Relaxed structures: Cs2Sr2PAs

One point defect at a time was put into Cs2Sr2PAs: P-on-As antisite; Sr vacancy; Cs vacancy (next to 1 P). The perfect cell has 24 atoms. Its lattice was held, and the atoms relaxed.

Cs2Sr2PAs (P4mm), relaxed in vdW-DF2 (VASP):
{"group": "P4mm", "cell": {"a": 5.509, "c": 8.445}, "sites": [["As", "1a", 0, 0, 0.5634], ["Cs", "1a", 0, 0, 0.9978], ["Cs", "1b", 0.5, 0.5, 0.7609], ["P", "1b", 0.5, 0.5, 0.1991], ["Sr", "2c", 0, 0.5, 0.3723]]}

A neutral P-on-As antisite in Cs2Sr2PAs (P4mm), 24-atom cell, relaxed in r2SCAN (our DFT code):
{"group": "I4mm", "cell": {"a": 10.847, "c": 16.438}, "sites": [["As", "2a", 0, 0, 0.7186], ["As", "4b", 0, 0.5, 0.2182], ["Cs", "2a", 0, 0, 0.0062], ["Cs", "2a", 0, 0, 0.4996], ["Cs", "4b", 0, 0.5, 0.4997], ["Cs", "8c", 0.2484, 0.2484, 0.62], ["P", "2a", 0, 0, 0.2237], ["P", "8c", 0.2495, 0.2495, 0.4005], ["Sr", "8d", 0, 0.248, 0.3118], ["Sr", "8d", 0, 0.2502, 0.8138]]}

A neutral P-on-As antisite in Cs2Sr2PAs (P4mm), 24-atom cell, relaxed in PBEsol (our DFT code):
{"group": "I4mm", "cell": {"a": 10.701, "c": 16.157}, "sites": [["As", "2a", 0, 0, 0.7169], ["As", "4b", 0, 0.5, 0.2165], ["Cs", "2a", 0, 0, 0.0063], ["Cs", "2a", 0, 0, 0.4991], ["Cs", "4b", 0, 0.5, 0.4992], ["Cs", "8c", 0.2482, 0.2482, 0.6203], ["P", "2a", 0, 0, 0.2221], ["P", "8c", 0.2494, 0.2494, 0.402], ["Sr", "8d", 0, 0.248, 0.3118], ["Sr", "8d", 0, 0.2502, 0.8141]]}

A neutral P-on-As antisite in Cs2Sr2PAs (P4mm), 24-atom cell, relaxed in vdW-DF2 (VASP):
{"group": "I4mm", "cell": {"a": 11.018, "c": 16.891}, "sites": [["As", "2a", 0, 0, 0.7181], ["As", "4b", 0, 0.5, 0.2176], ["Cs", "2a", 0, 0, 0.0074], ["Cs", "2a", 0, 0, 0.4997], ["Cs", "4b", 0, 0.5, 0.4998], ["Cs", "8c", 0.2483, 0.2483, 0.6195], ["P", "2a", 0, 0, 0.2245], ["P", "8c", 0.2495, 0.2495, 0.4002], ["Sr", "8d", 0, 0.2477, 0.312], ["Sr", "8d", 0, 0.2501, 0.8143]]}

A neutral Sr vacancy in Cs2Sr2PAs (P4mm), 24-atom cell, spin-polarized, relaxed in r2SCAN (our DFT code):
{"group": "Imm2", "cell": {"a": 10.847, "b": 10.847, "c": 16.438}, "sites": [["As", "4d", 0, 0.2363, 0.2151], ["As", "4d", 0, 0.2514, 0.7168], ["Cs", "4c", 0.2383, 0.5, 0.119], ["Cs", "4c", 0.2422, 0, 0.1285], ["Cs", "4d", 0, 0.2475, 0.9953], ["Cs", "4d", 0, 0.2893, 0.4951], ["P", "4c", 0.2306, 0, 0.9097], ["P", "4c", 0.2459, 0.5, 0.8991], ["Sr", "2a", 0, 0, 0.3262], ["Sr", "2a", 0, 0, 0.8046], ["Sr", "2b", 0, 0.5, 0.8111], ["Sr", "8e", 0.2459, 0.2571, 0.314]]}

A neutral Sr vacancy in Cs2Sr2PAs (P4mm), 24-atom cell, spin-polarized, relaxed in PBEsol (our DFT code):
{"group": "Imm2", "cell": {"a": 10.701, "b": 10.701, "c": 16.157}, "sites": [["As", "4d", 0, 0.2354, 0.2127], ["As", "4d", 0, 0.2507, 0.7161], ["Cs", "4c", 0.2367, 0.5, 0.1191], ["Cs", "4c", 0.2411, 0, 0.1289], ["Cs", "4d", 0, 0.2447, 0.9947], ["Cs", "4d", 0, 0.2896, 0.4953], ["P", "4c", 0.232, 0, 0.9115], ["P", "4c", 0.246, 0.5, 0.9], ["Sr", "2a", 0, 0, 0.3248], ["Sr", "2a", 0, 0, 0.8068], ["Sr", "2b", 0, 0.5, 0.8114], ["Sr", "8e", 0.2438, 0.2586, 0.3139]]}

A neutral Sr vacancy in Cs2Sr2PAs (P4mm), 24-atom cell, spin-polarized, relaxed in vdW-DF2 (VASP):
{"group": "Imm2", "cell": {"a": 11.018, "b": 11.018, "c": 16.891}, "sites": [["As", "4d", 0, 0.2371, 0.2144], ["As", "4d", 0, 0.2508, 0.7167], ["Cs", "4c", 0.2381, 0.5, 0.119], ["Cs", "4c", 0.2418, 0, 0.1276], ["Cs", "4d", 0, 0.2477, 0.9961], ["Cs", "4d", 0, 0.2865, 0.4956], ["P", "4c", 0.2308, 0, 0.9097], ["P", "4c", 0.2464, 0.5, 0.8988], ["Sr", "2a", 0, 0, 0.3248], ["Sr", "2a", 0, 0, 0.806], ["Sr", "2b", 0, 0.5, 0.8119], ["Sr", "8e", 0.2442, 0.258, 0.3141]]}

A neutral Cs vacancy (next to 1 P) in Cs2Sr2PAs (P4mm), 24-atom cell, spin-polarized, relaxed in r2SCAN (our DFT code):
{"group": "I4mm", "cell": {"a": 10.847, "c": 16.438}, "sites": [["As", "8c", 0.247, 0.247, 0.9702], ["Cs", "2a", 0, 0, 0.8654], ["Cs", "4b", 0, 0.5, 0.3692], ["Cs", "8c", 0.2277, 0.2277, 0.2563], ["P", "2a", 0, 0, 0.147], ["P", "2a", 0, 0, 0.6506], ["P", "4b", 0, 0.5, 0.149], ["Sr", "8d", 0, 0.2463, 0.5614], ["Sr", "8d", 0, 0.2504, 0.0619]]}

A neutral Cs vacancy (next to 1 P) in Cs2Sr2PAs (P4mm), 24-atom cell, spin-polarized, relaxed in PBEsol (our DFT code):
{"group": "I4mm", "cell": {"a": 10.701, "c": 16.157}, "sites": [["As", "8c", 0.247, 0.247, 0.9685], ["Cs", "2a", 0, 0, 0.866], ["Cs", "4b", 0, 0.5, 0.3696], ["Cs", "8c", 0.2277, 0.2277, 0.2556], ["P", "2a", 0, 0, 0.1485], ["P", "2a", 0, 0, 0.652], ["P", "4b", 0, 0.5, 0.1506], ["Sr", "8d", 0, 0.2464, 0.5616], ["Sr", "8d", 0, 0.2501, 0.0621]]}

A neutral Cs vacancy (next to 1 P) in Cs2Sr2PAs (P4mm), 24-atom cell, spin-polarized, relaxed in vdW-DF2 (VASP):
{"group": "I4mm", "cell": {"a": 11.018, "c": 16.891}, "sites": [["As", "8c", 0.2472, 0.2472, 0.9697], ["Cs", "2a", 0, 0, 0.8636], ["Cs", "4b", 0, 0.5, 0.3686], ["Cs", "8c", 0.226, 0.226, 0.2568], ["P", "2a", 0, 0, 0.1468], ["P", "2a", 0, 0, 0.65], ["P", "4b", 0, 0.5, 0.1488], ["Sr", "8d", 0, 0.2463, 0.5622], ["Sr", "8d", 0, 0.2504, 0.062]]}
